Relaxed structures: SnSi7C8

In SnSi7C8, every Sn atom was replaced by Ge or Pb. Each began in the structure of SnSi7C8, and the atoms and the lattice relaxed within its symmetry.

SnSi7C8 (R3m), relaxed in r2SCAN:
{"group": "R3m", "cell": {"a": 3.14, "c": 61.884}, "sites": [["C", "3a", 0, 0, 0.0329], ["C", "3a", 0, 0, 0.1545], ["C", "3a", 0, 0, 0.2854], ["C", "3a", 0, 0, 0.4472], ["C", "3a", 0, 0, 0.5284], ["C", "3a", 0, 0, 0.6589], ["C", "3a", 0, 0, 0.74], ["C", "3a", 0, 0, 0.9014], ["Si", "3a", 0, 0, 0.0023], ["Si", "3a", 0, 0, 0.124], ["Si", "3a", 0, 0, 0.4167], ["Si", "3a", 0, 0, 0.4979], ["Si", "3a", 0, 0, 0.6283], ["Si", "3a", 0, 0, 0.7095], ["Si", "3a", 0, 0, 0.8717], ["Sn", "3a", 0, 0, 0.2499]]}

SnSi7C8 (R3m), relaxed in LDA:
{"group": "R3m", "cell": {"a": 3.118, "c": 61.45}, "sites": [["C", "3a", 0, 0, 0.0986], ["C", "3a", 0, 0, 0.26], ["C", "3a", 0, 0, 0.3411], ["C", "3a", 0, 0, 0.4716], ["C", "3a", 0, 0, 0.5528], ["C", "3a", 0, 0, 0.7146], ["C", "3a", 0, 0, 0.8454], ["C", "3a", 0, 0, 0.9671], ["Si", "3a", 0, 0, 0.1283], ["Si", "3a", 0, 0, 0.2905], ["Si", "3a", 0, 0, 0.3717], ["Si", "3a", 0, 0, 0.5021], ["Si", "3a", 0, 0, 0.5833], ["Si", "3a", 0, 0, 0.8761], ["Si", "3a", 0, 0, 0.9977], ["Sn", "3a", 0, 0, 0.75]]}

GeSi7C8 (R3m), relaxed in r2SCAN:
{"group": "R3m", "cell": {"a": 3.098, "c": 60.798}, "sites": [["C", "3a", 0, 0, 0.0952], ["C", "3a", 0, 0, 0.2603], ["C", "3a", 0, 0, 0.3431], ["C", "3a", 0, 0, 0.4695], ["C", "3a", 0, 0, 0.5523], ["C", "3a", 0, 0, 0.7176], ["C", "3a", 0, 0, 0.8442], ["C", "3a", 0, 0, 0.9683], ["Ge", "3a", 0, 0, 0.7502], ["Si", "3a", 0, 0, 0.126], ["Si", "3a", 0, 0, 0.2914], ["Si", "3a", 0, 0, 0.3742], ["Si", "3a", 0, 0, 0.5006], ["Si", "3a", 0, 0, 0.5834], ["Si", "3a", 0, 0, 0.8753], ["Si", "3a", 0, 0, 0.9994]]}

GeSi7C8 (R3m), relaxed in LDA:
{"group": "R3m", "cell": {"a": 3.078, "c": 60.394}, "sites": [["C", "3a", 0, 0, 0.0317], ["C", "3a", 0, 0, 0.1558], ["C", "3a", 0, 0, 0.2824], ["C", "3a", 0, 0, 0.4477], ["C", "3a", 0, 0, 0.5305], ["C", "3a", 0, 0, 0.6569], ["C", "3a", 0, 0, 0.7397], ["C", "3a", 0, 0, 0.9048], ["Ge", "3a", 0, 0, 0.2498], ["Si", "3a", 0, 0, 0.0006], ["Si", "3a", 0, 0, 0.1247], ["Si", "3a", 0, 0, 0.4166], ["Si", "3a", 0, 0, 0.4994], ["Si", "3a", 0, 0, 0.6258], ["Si", "3a", 0, 0, 0.7086], ["Si", "3a", 0, 0, 0.874]]}

PbSi7C8 (R3m), relaxed in r2SCAN:
{"group": "R3m", "cell": {"a": 3.153, "c": 62.489}, "sites": [["C", "3a", 0, 0, 0.0334], ["C", "3a", 0, 0, 0.1538], ["C", "3a", 0, 0, 0.2871], ["C", "3a", 0, 0, 0.4469], ["C", "3a", 0, 0, 0.5272], ["C", "3a", 0, 0, 0.6598], ["C", "3a", 0, 0, 0.7402], ["C", "3a", 0, 0, 0.8997], ["Pb", "3a", 0, 0, 0.2503], ["Si", "3a", 0, 0, 0.0032], ["Si", "3a", 0, 0, 0.1236], ["Si", "3a", 0, 0, 0.4167], ["Si", "3a", 0, 0, 0.4971], ["Si", "3a", 0, 0, 0.6296], ["Si", "3a", 0, 0, 0.71], ["Si", "3a", 0, 0, 0.8705]]}

PbSi7C8 (R3m), relaxed in LDA:
{"group": "R3m", "cell": {"a": 3.131, "c": 62.014}, "sites": [["C", "3a", 0, 0, 0.1002], ["C", "3a", 0, 0, 0.2598], ["C", "3a", 0, 0, 0.3402], ["C", "3a", 0, 0, 0.4727], ["C", "3a", 0, 0, 0.5531], ["C", "3a", 0, 0, 0.713], ["C", "3a", 0, 0, 0.8461], ["C", "3a", 0, 0, 0.9666], ["Pb", "3a", 0, 0, 0.7496], ["Si", "3a", 0, 0, 0.1295], ["Si", "3a", 0, 0, 0.2901], ["Si", "3a", 0, 0, 0.3705], ["Si", "3a", 0, 0, 0.5029], ["Si", "3a", 0, 0, 0.5833], ["Si", "3a", 0, 0, 0.8764], ["Si", "3a", 0, 0, 0.9969]]}
